Relaxed structures: MnPd

Biaxial strain was applied to MnPd in the (001) plane. Positive strain is tensile. The atoms and the rest of the lattice relaxed, so that the only stress is the imposed one.

MnPd (Pm-3m), spin-polarized, not the ground state, relaxed in PBEsol (VASP):
{"group": "Pm-3m", "cell": {"a": 3.069}, "sites": [["Mn", "1a", 0, 0, 0], ["Pd", "1b", 0.5, 0.5, 0.5]]}

MnPd (Pm-3m), spin-polarized, not the ground state, relaxed in WC (GPAW):
{"group": "Pm-3m", "cell": {"a": 3.079}, "sites": [["Mn", "1a", 0, 0, 0], ["Pd", "1b", 0.5, 0.5, 0.5]]}

MnPd (Pm-3m), spin-polarized, not the ground state, relaxed in OFR2 (VASP):
{"group": "Pm-3m", "cell": {"a": 3.08}, "sites": [["Mn", "1a", 0, 0, 0], ["Pd", "1b", 0.5, 0.5, 0.5]]}

MnPd (Pm-3m), spin-polarized, not the ground state, relaxed in HSE06 (our DFT code):
{"group": "Pm-3m", "cell": {"a": 3.151}, "sites": [["Mn", "1a", 0, 0, 0], ["Pd", "1b", 0.5, 0.5, 0.5]]}

MnPd (Pm-3m), -2.4% biaxial strain in the (001) plane, spin-polarized, not the ground state, relaxed in PBEsol (VASP):
{"group": "P4/mmm", "cell": {"a": 2.995, "c": 3.239}, "sites": [["Mn", "1a", 0, 0, 0], ["Pd", "1d", 0.5, 0.5, 0.5]]}

MnPd (Pm-3m), -2.4% biaxial strain in the (001) plane, spin-polarized, not the ground state, relaxed in WC (GPAW):
{"group": "P4/mmm", "cell": {"a": 3.005, "c": 3.241}, "sites": [["Mn", "1a", 0, 0, 0], ["Pd", "1d", 0.5, 0.5, 0.5]]}

MnPd (Pm-3m), -2.4% biaxial strain in the (001) plane, spin-polarized, not the ground state, relaxed in OFR2 (VASP):
{"group": "P4/mmm", "cell": {"a": 3.006, "c": 3.249}, "sites": [["Mn", "1a", 0, 0, 0], ["Pd", "1d", 0.5, 0.5, 0.5]]}

MnPd (Pm-3m), -2.4% biaxial strain in the (001) plane, spin-polarized, not the ground state, relaxed in HSE06 (our DFT code):
{"group": "P4/mmm", "cell": {"a": 3.076, "c": 3.299}, "sites": [["Mn", "1a", 0, 0, 0], ["Pd", "1d", 0.5, 0.5, 0.5]]}

MnPd (Pm-3m), -1.2% biaxial strain in the (001) plane, spin-polarized, not the ground state, relaxed in PBEsol (VASP):
{"group": "P4/mmm", "cell": {"a": 3.032, "c": 3.153}, "sites": [["Mn", "1a", 0, 0, 0], ["Pd", "1d", 0.5, 0.5, 0.5]]}

MnPd (Pm-3m), -1.2% biaxial strain in the (001) plane, spin-polarized, not the ground state, relaxed in WC (GPAW):
{"group": "P4/mmm", "cell": {"a": 3.042, "c": 3.162}, "sites": [["Mn", "1a", 0, 0, 0], ["Pd", "1d", 0.5, 0.5, 0.5]]}

MnPd (Pm-3m), -1.2% biaxial strain in the (001) plane, spin-polarized, not the ground state, relaxed in OFR2 (VASP):
{"group": "P4/mmm", "cell": {"a": 3.043, "c": 3.178}, "sites": [["Mn", "1a", 0, 0, 0], ["Pd", "1d", 0.5, 0.5, 0.5]]}

MnPd (Pm-3m), -1.2% biaxial strain in the (001) plane, spin-polarized, not the ground state, relaxed in HSE06 (our DFT code):
{"group": "P4/mmm", "cell": {"a": 3.113, "c": 3.25}, "sites": [["Mn", "1a", 0, 0, 0], ["Pd", "1d", 0.5, 0.5, 0.5]]}

MnPd (Pm-3m), +1.2% biaxial strain in the (001) plane, spin-polarized, not the ground state, relaxed in PBEsol (VASP):
{"group": "P4/mmm", "cell": {"a": 3.106, "c": 2.983}, "sites": [["Mn", "1a", 0, 0, 0], ["Pd", "1d", 0.5, 0.5, 0.5]]}

MnPd (Pm-3m), +1.2% biaxial strain in the (001) plane, spin-polarized, not the ground state, relaxed in WC (GPAW):
{"group": "P4/mmm", "cell": {"a": 3.116, "c": 2.998}, "sites": [["Mn", "1a", 0, 0, 0], ["Pd", "1d", 0.5, 0.5, 0.5]]}

MnPd (Pm-3m), +1.2% biaxial strain in the (001) plane, spin-polarized, not the ground state, relaxed in OFR2 (VASP):
{"group": "P4/mmm", "cell": {"a": 3.117, "c": 2.989}, "sites": [["Mn", "1a", 0, 0, 0], ["Pd", "1d", 0.5, 0.5, 0.5]]}

MnPd (Pm-3m), +1.2% biaxial strain in the (001) plane, spin-polarized, not the ground state, relaxed in HSE06 (our DFT code):
{"group": "P4/mmm", "cell": {"a": 3.189, "c": 3.051}, "sites": [["Mn", "1a", 0, 0, 0], ["Pd", "1d", 0.5, 0.5, 0.5]]}

MnPd (Pm-3m), +2.4% biaxial strain in the (001) plane, spin-polarized, not the ground state, relaxed in PBEsol (VASP):
{"group": "P4/mmm", "cell": {"a": 3.143, "c": 2.945}, "sites": [["Mn", "1a", 0, 0, 0], ["Pd", "1d", 0.5, 0.5, 0.5]]}

MnPd (Pm-3m), +2.4% biaxial strain in the (001) plane, spin-polarized, not the ground state, relaxed in WC (GPAW):
{"group": "P4/mmm", "cell": {"a": 3.153, "c": 2.952}, "sites": [["Mn", "1a", 0, 0, 0], ["Pd", "1d", 0.5, 0.5, 0.5]]}

MnPd (Pm-3m), +2.4% biaxial strain in the (001) plane, spin-polarized, not the ground state, relaxed in HSE06 (our DFT code):
{"group": "P4/mmm", "cell": {"a": 3.227, "c": 3.023}, "sites": [["Mn", "1a", 0, 0, 0], ["Pd", "1d", 0.5, 0.5, 0.5]]}

MnPd (Pm-3m), +2.4% biaxial strain in the (001) plane, spin-polarized, not the ground state, relaxed in LDA (SIESTA):
{"group": "P4/mmm", "cell": {"a": 3.104, "c": 2.907}, "sites": [["Mn", "1a", 0, 0, 0], ["Pd", "1d", 0.5, 0.5, 0.5]]}

MnPd (Pm-3m), +2.4% biaxial strain in the (001) plane, other dimensions held, spin-polarized, not the ground state, relaxed in PBEsol (VASP):
{"group": "P4/mmm", "cell": {"a": 3.143, "c": 3.069}, "sites": [["Mn", "1a", 0, 0, 0], ["Pd", "1d", 0.5, 0.5, 0.5]]}

MnPd (Pm-3m), +2.4% biaxial strain in the (001) plane, other dimensions held, spin-polarized, not the ground state, relaxed in WC (GPAW):
{"group": "P4/mmm", "cell": {"a": 3.153, "c": 3.079}, "sites": [["Mn", "1a", 0, 0, 0], ["Pd", "1d", 0.5, 0.5, 0.5]]}

MnPd (Pm-3m), +2.4% biaxial strain in the (001) plane, other dimensions held, spin-polarized, not the ground state, relaxed in OFR2 (VASP):
{"group": "P4/mmm", "cell": {"a": 3.154, "c": 3.08}, "sites": [["Mn", "1a", 0, 0, 0], ["Pd", "1d", 0.5, 0.5, 0.5]]}

MnPd (Pm-3m), +2.4% biaxial strain in the (001) plane, other dimensions held, spin-polarized, not the ground state, relaxed in HSE06 (our DFT code):
{"group": "P4/mmm", "cell": {"a": 3.227, "c": 3.151}, "sites": [["Mn", "1a", 0, 0, 0], ["Pd", "1d", 0.5, 0.5, 0.5]]}
